Crystal record: RbLi2MnO3 (Pmmn)

The starting structure is that of RbNa2BO3 (Pmmn), with B replaced by Mn, and Na replaced by Li.

Method
VASP relaxed the atoms and the lattice in PBE+U, with PBE PAW potentials (Li_sv, O, Mn_pv, Rb_sv), a 520 eV cutoff, Gaussian smearing of 0.05 eV, U = 3.9 eV on Mn d and 4×4×3 k-points along the computed cell's own vectors. r2SCAN was run once at that geometry, with no U, from the same starting spins. The spins are collinear and spin–orbit coupling is left out, so no moment has an orbital part. An atom's moment is the part within a sphere round it, so the atoms' moments needn't add up to the cell's. In a test, such moments on V to Ni lay typically 0.2 to 0.4 μB from measured ordered moments. In a test, a search of spin orders like the one below ended with antiparallel spins for three in four known antiferromagnets, and with parallel ones for seven in eight ferromagnets.

Computing times, on virtual CPUs of a shared Intel Xeon server
Method | k-points | Work | Runs | Total CPU time
PBE+U (VASP) | 4×4×3 | 1 cell of 14 atoms, relaxed | 6 | 1.9 h
r2SCAN (VASP) | 4×4×3 | 1 cell of 14 atoms, fixed geometry | 1 | 12 min
A total includes any relaxation, mostly from another method's geometry, and further runs for band edges, spin states, other properties or references, whose cells and meshes can differ.

The atoms moved far, or the cell changed much in shape, as it relaxed. So its bonds may not be those of the starting structure. The PBE+U formation energy is against the pure elements, each relaxed by the same method but with no U on Mn. It includes the fitted corrections of Wang et al. (2021) that the Materials Project uses: −0.687 eV for each O and −1.668 eV for each Mn. In a test on known compounds, such values lay typically 0.05 eV per atom from measured enthalpies, and over 0.18 in one case of ten. It doesn't show whether the crystal is stable against other compounds.

Structure
The crystal is orthorhombic (Pmmn). Its 14-atom cell in extended XYZ format, in Å:
14
Lattice="5.6559 0 0 0 5.82 0 0 0 7.5007" pbc="T T T"
Li 2.828 4.11 1.626
Li 2.828 1.71 1.626
Li 0 4.62 5.875
Li 0 1.2 5.875
O 1.411 0 5.464
O 1.417 2.91 2.037
O 2.828 0 0.952
O 0 2.91 6.549
O 4.239 2.91 2.037
O 4.245 0 5.464
Mn 2.828 0 6.606
Mn 0 2.91 0.895
Rb 2.828 2.91 4.641
Rb 0 0 2.86

Spin moments in μB, in the same order of atoms:
PBE+U: 0.00 0.00 0.00 0.00 −0.01 −0.01 −0.01 −0.01 −0.01 −0.01 3.74 3.74 0.01 0.01
r2SCAN: 0.00 0.00 0.00 0.00 0.04 0.04 0.03 0.03 0.04 0.04 3.54 3.54 0.01 0.01

Results
Property | Method and value
Net spin moment of the 14-atom cell | PBE+U gives 8.00 μB, r2SCAN gives 7.99 μB
Formation energy | PBE+U gives −1.831 eV/atom
Volume | PBE+U gives 17.64 Å³ per atom

In PBE+U the state given has parallel spins, and a gap at the computed k-points. Its spins started with sizes of 5 μB on Mn. The crystal was first relaxed from a start with parallel spins, and two other patterns of signs were then tried at that geometry. The first state is the one given. The nearest other had antiparallel spins that cancel, and lay within 1 meV per atom of Mn of it, above or below. So small a difference leaves the true order open. The relaxation kept the symmetry of the atoms and their starting spins. Any distortions of under 0.02 Å were then averaged out.